Relaxed structures: Cs5Br3I2

One point defect at a time was put into Cs5Br3I2: Br vacancy (5-fold site); I interstitial; F interstitial. The perfect cell has 30 atoms. Its lattice was held, and the atoms relaxed.

Cs5Br3I2 (C2/m), relaxed in r2SCAN:
{"group": "C2/m", "cell": {"a": 18.969, "b": 5.171, "c": 13.56, "beta": 126.3}, "sites": [["Br", "2d", 0, 0.5, 0.5], ["Br", "4i", 0.1152, 0, 0.8734], ["Cs", "2a", 0, 0, 0], ["Cs", "4i", 0.0928, 0, 0.4133], ["Cs", "4i", 0.2065, 0.5, 0.806], ["I", "4i", 0.1685, 0.5, 0.2681]]}

Cs5Br3I2 (C2/m), relaxed in PBEsol:
{"group": "C2/m", "cell": {"a": 18.63, "b": 5.079, "c": 13.329, "beta": 126.31}, "sites": [["Br", "2d", 0, 0.5, 0.5], ["Br", "4i", 0.1153, 0, 0.8733], ["Cs", "2a", 0, 0, 0], ["Cs", "4i", 0.0929, 0, 0.4131], ["Cs", "4i", 0.2065, 0.5, 0.8059], ["I", "4i", 0.1682, 0.5, 0.2677]]}

A neutral Br vacancy (5-fold site) in Cs5Br3I2 (C2/m), 30-atom cell, spin-polarized, relaxed in r2SCAN:
29
Lattice="9.4847 -7.757 0.0228 -9.4847 -7.757 -0.0228 -1.4302 7.757 -10.9319" pbc="T T T"
Br -4.562 -2.586 -9.583
Br -4.645 2.599 -9.555
Br 4.84 -0.013 -9.532
Cs 2.575 -2.586 -8.766
Cs -6.886 -0.023 -8.837
Cs 2.598 2.609 -8.814
I -0.376 -5.172 -8.002
I -9.87 -2.586 -8.019
I -0.376 0.001 -8.002
Cs -3 -7.751 -6.417
Cs -2.984 -2.586 -6.423
Cs -3 2.579 -6.417
Br -5.467 -5.162 -5.478
Br 4.028 -2.586 -5.452
Br -5.467 -0.009 -5.478
Cs 1.557 -10.343 -4.509
Cs 1.563 -5.17 -4.507
Cs 1.563 -0.001 -4.507
I -1.058 -7.741 -2.935
I 8.426 -5.187 -2.912
I -1.056 -2.586 -2.92
Cs -3.992 -10.343 -2.136
Cs 5.403 -7.816 -2.083
Cs -4.082 -5.112 -2.106
Br -6.276 -7.763 -1.4
Br 3.208 -5.165 -1.377
Cs -0.004 -15.505 -0.001
Cs 0.084 -10.343 -0.045
Cs -0.004 -5.18 -0.001

A neutral Br vacancy (5-fold site) in Cs5Br3I2 (C2/m), 30-atom cell, spin-polarized, relaxed in PBEsol:
29
Lattice="9.315 -7.6187 0.0186 -9.315 -7.6187 -0.0186 -1.4003 7.6187 -10.7433" pbc="T T T"
Cs -1.403 -7.613 -10.741
Cs -1.403 2.534 -10.741
Br -4.487 -2.54 -9.409
Br 4.744 -0.029 -9.381
Br -4.571 2.568 -9.399
Cs -6.76 -0.016 -8.678
Cs 2.554 2.555 -8.66
Cs 2.528 -2.54 -8.578
I -0.369 -5.076 -7.878
I -9.698 -2.54 -7.89
I -0.369 -0.003 -7.878
Cs -2.941 -7.612 -6.313
Cs -2.921 -2.54 -6.309
Cs -2.941 2.532 -6.313
Br 3.946 -7.636 -5.351
Br -5.369 -5.062 -5.37
Br 3.961 -2.54 -5.351
Cs 1.507 -10.158 -4.473
Cs 1.53 -5.082 -4.426
Cs 1.53 0.003 -4.426
I -1.021 -7.617 -2.874
I 8.294 -5.081 -2.855
I -1.034 -2.54 -2.865
Cs -3.934 -10.158 -2.09
Cs 5.348 -7.653 -2.068
Cs -3.967 -5.045 -2.087
Br -6.162 -7.599 -1.371
Br 3.153 -5.098 -1.353
Cs 0.059 -10.158 -0.03

A neutral I interstitial in Cs5Br3I2 (C2/m), 30-atom cell, spin-polarized, relaxed in r2SCAN:
31
Lattice="9.4847 -7.757 0.0228 -9.4847 -7.757 -0.0228 -1.4302 7.757 -10.9319" pbc="T T T"
I 0.315 5.171 -10.447
Br -4.709 -2.586 -9.678
Br 4.828 -0.057 -9.68
Br -4.657 2.643 -9.703
Cs -6.943 0.088 -8.987
Cs 2.542 2.498 -8.964
Cs 2.515 -2.586 -8.837
I -0.491 -5.153 -8.123
I -0.491 -0.018 -8.123
I -10.049 -2.586 -7.402
Cs -3.065 -2.586 -6.566
Cs -3.213 -7.693 -6.496
Cs -3.213 2.522 -6.496
Br -5.548 -5.106 -5.606
Br -5.548 -0.065 -5.606
Br 3.867 -2.586 -5.524
Cs 1.448 -5.248 -4.682
Cs 1.448 0.077 -4.682
Cs 1.633 -10.343 -4.382
I -1.022 -2.586 -3.174
I -1.236 -7.901 -3.147
I 8.248 -5.027 -3.124
Cs 5.526 -7.889 -2.271
Cs -3.958 -5.04 -2.293
Cs -4.352 -10.343 -2.163
Br -6.343 -7.428 -1.644
Br 3.142 -5.5 -1.622
Br 3.187 -10.343 -1.315
Cs -0.137 -15.028 -0.291
Cs -0.137 -5.657 -0.291
Cs -0.103 -10.343 -0.136

A neutral I interstitial in Cs5Br3I2 (C2/m), 30-atom cell, spin-polarized, relaxed in PBEsol:
31
Lattice="9.315 -7.6187 0.0186 -9.315 -7.6187 -0.0186 -1.4003 7.6187 -10.7433" pbc="T T T"
I 0.355 5.079 -10.299
Br -4.625 -2.54 -9.506
Br 4.734 -0.049 -9.515
Br -4.58 2.589 -9.534
Cs -6.821 0.079 -8.818
Cs 2.494 2.461 -8.799
Cs 2.471 -2.54 -8.69
I -0.485 -5.054 -7.99
I -0.485 -0.025 -7.99
I -9.871 -2.54 -7.284
Cs -3.143 -7.559 -6.387
Cs -3.012 -2.54 -6.447
Cs -3.143 2.48 -6.387
Br -5.45 -5.028 -5.499
Br -5.45 -0.051 -5.499
Br 3.804 -2.54 -5.434
Cs 1.412 -5.136 -4.601
Cs 1.412 0.057 -4.601
Cs 1.6 -10.158 -4.322
I -1.193 -7.754 -3.089
I 8.122 -4.944 -3.07
I -1.023 -2.54 -3.102
Cs 5.414 -7.729 -2.228
Cs -3.901 -4.969 -2.247
Cs -4.227 -10.158 -2.14
Br -6.231 -7.346 -1.612
Br 3.084 -5.352 -1.594
Br 3.13 -10.158 -1.303
Cs -0.134 -14.78 -0.275
Cs -0.134 -5.536 -0.275
Cs -0.102 -10.158 -0.13

A neutral F interstitial in Cs5Br3I2 (C2/m), 30-atom cell, spin-polarized, relaxed in r2SCAN:
31
Lattice="9.4847 -7.757 0.0228 -9.4847 -7.757 -0.0228 -1.4302 7.757 -10.9319" pbc="T T T"
Cs -1.472 -7.757 -10.854
Cs -1.315 -2.515 -10.847
Cs -1.315 2.515 -10.847
Br 4.825 0 -9.641
Br -4.54 -2.429 -9.545
Br -4.54 2.429 -9.545
Cs -6.986 0 -8.897
Cs 2.74 -2.671 -8.837
Cs 2.74 2.671 -8.837
I -0.124 0 -8.221
I -0.41 -5.139 -7.979
I -0.41 5.139 -7.979
Cs -3.139 -7.757 -6.434
Cs -2.901 -2.244 -6.244
Cs -2.901 2.244 -6.244
Br 3.771 -7.757 -5.55
Br -5.482 -5.148 -5.471
Br 4.003 -2.609 -5.449
F -1.912 0 -4.757
Cs 1.609 -10.361 -4.534
Cs 1.609 -5.153 -4.534
Cs 1.002 0 -4.525
I -1.066 -7.757 -2.922
I -1.03 -12.607 -2.728
I -1.03 -2.907 -2.728
Cs 5.698 -7.757 -2.434
Cs -4.122 -10.269 -2.117
Cs -4.122 -5.245 -2.117
Br -6.465 -7.757 -1.489
Br 3.293 -10.258 -1.413
Br 3.293 -5.256 -1.413

A neutral F interstitial in Cs5Br3I2 (C2/m), 30-atom cell, spin-polarized, relaxed in PBEsol:
31
Lattice="9.315 -7.6187 0.0186 -9.315 -7.6187 -0.0186 -1.4003 7.6187 -10.7433" pbc="T T T"
Cs -1.435 -7.619 -10.669
Cs -1.293 -2.474 -10.67
Cs -1.293 2.474 -10.67
Br 4.744 0 -9.466
Br -4.46 -2.388 -9.376
Br -4.46 2.388 -9.376
Cs 2.69 -2.622 -8.681
Cs -6.858 0 -8.737
Cs 2.69 2.622 -8.681
I -0.126 0 -8.09
I -0.397 -5.049 -7.852
I -0.397 5.049 -7.852
Cs -3.076 -7.619 -6.314
Cs -2.847 -2.218 -6.141
Cs -2.847 2.218 -6.141
Br 3.706 -7.619 -5.45
Br -5.379 -5.049 -5.375
Br 3.936 -2.57 -5.357
F -1.879 0 -4.692
Cs 1.572 -10.176 -4.449
Cs 1.572 -5.062 -4.449
Cs 0.978 0 -4.445
I -1.048 -7.619 -2.865
I -1.007 -12.39 -2.676
I -1.007 -2.847 -2.676
Cs 5.6 -7.619 -2.388
Cs -4.036 -10.091 -2.083
Cs -4.036 -5.146 -2.083
Br -6.338 -7.619 -1.465
Br 3.239 -10.074 -1.387
Br 3.239 -5.164 -1.387
